Tetragonal FeCoNi2 from first principles

The starting structure is a calculated one from the Alexandria database (agm003192036).

How was it computed?
r2SCAN: meta-GGA DFT (VASP), gave the structure
PBEsol: plane-wave DFT (Quantum ESPRESSO), relaxed for itself
PBEsol+SOC: plane-wave DFT (VASP), at the r2SCAN geometry
PET-OMat-S: machine-learned potential, relaxed for itself

Computing times, on virtual CPUs of a shared Intel Xeon server
Method | k-points | One run
r2SCAN (VASP) | 14×14×14 | not given
PBEsol (Quantum ESPRESSO) | 14×14×14 | 4 min on 8 CPUs
PBEsol+SOC (VASP) | 14×14×14 | not given
PET-OMat-S | n/a | under 1 s on 1 CPU
PBEsol+DMFT (w2dynamics) | 20×20×20 | not given
One run is the wall time to compute the 4-atom cell from scratch, at fixed geometry with those k-points, plus any analysis of its bands, orbitals and charges, which differs between methods. DMFT's k-points and times are for primitive cells, which can have fewer atoms, and one run covers its bands and all the iterations of its loop.

The Fermi velocity is from interpolated bands, which at times puts it 10 to 20% too low. The density of states is a broadened average over interpolated bands, and can be 20% or more from the value at the Fermi level itself. The spins were started parallel, and another order may lie lower.

Where are the atoms?
The crystal is tetragonal (I4/mmm). Its primitive cell in extended XYZ format, in Å:
4
Lattice="-1.7407 -1.7407 3.5839 1.7407 1.7407 3.5839 -1.7407 1.7407 -3.5839" pbc="T T T"
Fe 0 0 0
Co 0 0 3.584
Ni -1.741 0 1.792
Ni 0 1.741 1.792

What is known of its stability?
At 0 K, PBEsol in the program VASP finds no imaginary vibration at the zone centre.

What does the calculation predict?
Property | Method and value
Formation energy (eV/atom) | r2SCAN gives −0.105, PBEsol gives −0.055, PET-OMat-S gives −0.055
Spin moment per atom (μB) | r2SCAN gives 1.48, PBEsol gives 1.41, PBEsol+SOC gives 1.40
Volume per atom (Å³) | r2SCAN gives 10.86, PBEsol gives 10.59, PET-OMat-S gives 11.02
Bulk modulus (GPa) | PET-OMat-S gives 192
Density of states at E_F (states/eV per atom) | r2SCAN gives 0.56, PBEsol gives 0.66, PBEsol+SOC gives 0.69
Highest phonon at Γ (cm⁻¹) | PET-OMat-S gives 275
Mean Fermi velocity (10⁵ m/s) | r2SCAN gives 4.3, PBEsol gives 3.4

It has no band gap in r2SCAN, and the states at the Fermi level are mainly Ni d and Co d. Dynamical mean-field theory (PBEsol+DMFT in w2dynamics; U = 7.3 eV and J = 0.88 eV on Co d; U = 6.6 eV and J = 0.82 eV on Fe d; U = 8.5 eV and J = 0.93 eV on Ni d) describes the paramagnet at 600 K. Such results depend on U and J. The paramagnet is a bad metal, in which d electrons of Fe scatter too strongly to form quasiparticles, so it has no mass enhancement. It has unscreened d moments of up to 2.3 μB.